Relaxed structures: W2Mo3

The outermost plane of Mo on both faces of a (110) film of W2Mo3 was replaced by Co or Nb. The film has 20 atoms in its cell. They relaxed, at the in-plane lattice that an earlier step gave it.

A (110) film of W2Mo3, about 9 Å thick, relaxed in PBEsol:
20
Lattice="4.4381 0 0 -2.2191 7.8508 0 0 0 19.6572" pbc="T T F"
Mo 2.219 0 6.557
W 0 1.563 6.592
Mo 2.219 3.144 6.567
Mo 0 4.707 6.567
W 2.219 6.288 6.592
Mo 0 0 8.72
W 2.219 1.571 8.71
Mo 0 3.147 8.715
Mo 2.219 4.704 8.715
W 0 6.279 8.71
Mo 2.219 0 10.937
W 0 1.571 10.947
Mo 2.219 3.147 10.942
Mo 0 4.704 10.942
W 2.219 6.279 10.947
Mo 0 0 13.1
W 2.219 1.563 13.065
Mo 0 3.144 13.09
Mo 2.219 4.707 13.09
W 0 6.288 13.065

A (110) film of W2Mo3, about 9 Å thick, relaxed in r2SCAN:
20
Lattice="4.4381 0 0 -2.2191 7.8508 0 0 0 19.6572" pbc="T T F"
Mo 2.219 0 6.519
Mo 2.219 3.142 6.527
Mo 0 4.709 6.527
W 0 1.563 6.56
W 2.219 6.288 6.56
Mo 0 0 8.707
W 2.219 1.571 8.698
Mo 0 3.146 8.701
Mo 2.219 4.705 8.701
W 0 6.279 8.698
Mo 2.219 0 10.95
W 0 1.571 10.959
Mo 2.219 3.146 10.956
Mo 0 4.705 10.956
W 2.219 6.279 10.959
Mo 0 0 13.138
W 2.219 1.563 13.097
Mo 0 3.142 13.13
Mo 2.219 4.709 13.13
W 0 6.288 13.097

A (110) film of W2Mo3, about 9 Å thick, with Co for the outermost Mo, spin-polarized, relaxed in PBEsol:
20
Lattice="4.4381 0 0 -2.2191 7.8508 0 0 0 19.5427" pbc="T T F"
W 0 1.627 6.613
W 2.219 6.224 6.613
Co 2.219 0 6.727
Co 2.219 2.889 6.732
Co 0 4.962 6.732
Mo 0 0 8.605
Mo 0 3.121 8.628
Mo 2.219 4.729 8.628
W 2.219 1.572 8.666
W 0 6.279 8.666
Mo 2.219 0 10.938
W 0 1.572 10.877
Mo 2.219 3.121 10.915
Mo 0 4.729 10.915
W 2.219 6.279 10.877
Co 0 0 12.816
Co 0 2.889 12.81
Co 2.219 4.962 12.81
W 2.219 1.627 12.929
W 0 6.224 12.929

A (110) film of W2Mo3, about 9 Å thick, with Co for the outermost Mo, spin-polarized, relaxed in r2SCAN (doubtful):
20
Lattice="4.4381 0 0 -2.2191 7.8508 0 0 0 19.5427" pbc="T T F"
Co 2.219 0 6.625
W 0 1.645 6.609
Co 2.219 3.085 6.611
Co 0 4.766 6.611
W 2.219 6.206 6.609
Mo 0 0 8.606
Mo 0 3.119 8.627
Mo 2.219 4.732 8.627
W 2.219 1.58 8.668
W 0 6.271 8.668
Mo 2.219 0 10.937
W 0 1.58 10.875
Mo 2.219 3.119 10.915
Mo 0 4.732 10.915
W 2.219 6.271 10.875
Co 0 0 12.917
W 2.219 1.645 12.934
Co 0 3.085 12.932
Co 2.219 4.766 12.932
W 0 6.206 12.934

A (110) film of W2Mo3, about 9 Å thick, with Nb for the outermost Mo, relaxed in PBEsol:
20
Lattice="4.4381 0 0 -2.2191 7.8508 0 0 0 19.5427" pbc="T T F"
Nb 2.219 0 6.394
Nb 2.219 3.112 6.397
Nb 0 4.739 6.397
W 0 1.572 6.546
W 2.219 6.279 6.546
Mo 0 0 8.666
W 2.219 1.572 8.672
Mo 0 3.142 8.659
Mo 2.219 4.708 8.659
W 0 6.279 8.672
Mo 2.219 0 10.877
W 0 1.572 10.871
Mo 2.219 3.142 10.884
Mo 0 4.708 10.884
W 2.219 6.279 10.871
W 2.219 1.572 12.997
W 0 6.279 12.997
Nb 0 0 13.149
Nb 0 3.112 13.146
Nb 2.219 4.739 13.146

A (110) film of W2Mo3, about 9 Å thick, with Nb for the outermost Mo, relaxed in r2SCAN:
20
Lattice="4.4381 0 0 -2.2191 7.8508 0 0 0 19.5427" pbc="T T F"
Nb 2.219 0 6.348
Nb 2.219 3.111 6.347
Nb 0 4.74 6.347
W 0 1.573 6.513
W 2.219 6.278 6.513
Mo 0 3.14 8.644
Mo 2.219 4.711 8.644
Mo 0 0 8.652
W 2.219 1.571 8.66
W 0 6.28 8.66
Mo 2.219 0 10.89
W 0 1.571 10.883
Mo 2.219 3.14 10.898
Mo 0 4.711 10.898
W 2.219 6.28 10.883
W 2.219 1.573 13.029
W 0 6.278 13.029
Nb 0 0 13.195
Nb 0 3.111 13.195
Nb 2.219 4.74 13.195
